Relaxed structures: Ge2SiN4

Biaxial strain was applied to Ge2SiN4 in the (001) plane. Positive strain is tensile. Indices refer to the conventional cell of the ordered crystal (P21/m). On the hexagonal axes of the simpler crystal in which Si and Ge aren't told apart, (001) is of the type {10-10}. The atoms and the rest of the lattice relaxed, so that the only stress is the imposed one.

Ge2SiN4 (P21/m), +0.8% biaxial strain in the (001) plane, relaxed in LDA (VASP):
{"group": "P2_1/m", "cell": {"a": 7.844, "b": 3.029, "c": 7.88, "beta": 119.7}, "sites": [["Ge", "2e", 0.2305, 0.25, 0.4064], ["Ge", "2e", 0.4064, 0.75, 0.1668], ["N", "2e", 0.0396, 0.75, 0.7027], ["N", "2e", 0.3032, 0.75, 0.3307], ["N", "2e", 0.3238, 0.25, 0.0178], ["N", "2e", 0.3279, 0.25, 0.6707], ["Si", "2e", 0.1723, 0.25, 0.7663]]}

Ge2SiN4 (P21/m), +1.6% biaxial strain in the (001) plane, relaxed in LDA (VASP):
{"group": "P2_1/m", "cell": {"a": 7.822, "b": 3.053, "c": 7.859, "beta": 118.99}, "sites": [["Ge", "2e", 0.2304, 0.25, 0.4072], ["Ge", "2e", 0.4077, 0.75, 0.1678], ["N", "2e", 0.04, 0.75, 0.7061], ["N", "2e", 0.3042, 0.75, 0.333], ["N", "2e", 0.3246, 0.25, 0.0199], ["N", "2e", 0.3272, 0.25, 0.6715], ["Si", "2e", 0.172, 0.25, 0.7694]]}

Ge2SiN4 (P21/m), +2.4% biaxial strain in the (001) plane, relaxed in LDA (VASP):
{"group": "P2_1/m", "cell": {"a": 7.8, "b": 3.077, "c": 7.839, "beta": 118.28}, "sites": [["Ge", "2e", 0.2302, 0.25, 0.408], ["Ge", "2e", 0.4091, 0.75, 0.1688], ["N", "2e", 0.0404, 0.75, 0.7095], ["N", "2e", 0.305, 0.75, 0.3351], ["N", "2e", 0.3254, 0.25, 0.0218], ["N", "2e", 0.3265, 0.25, 0.6721], ["Si", "2e", 0.1718, 0.25, 0.7725]]}

Ge2SiN4 (P21/m), +2.4% biaxial strain in the (001) plane, other dimensions held, relaxed in LDA (VASP):
{"group": "P2_1/m", "cell": {"a": 7.912, "b": 3.077, "c": 7.949, "beta": 119.23}, "sites": [["Ge", "2e", 0.2278, 0.25, 0.4066], ["Ge", "2e", 0.4067, 0.75, 0.1693], ["N", "2e", 0.0423, 0.75, 0.7064], ["N", "2e", 0.3014, 0.75, 0.3322], ["N", "2e", 0.3249, 0.25, 0.0209], ["N", "2e", 0.3279, 0.25, 0.6714], ["Si", "2e", 0.1747, 0.25, 0.7704]]}
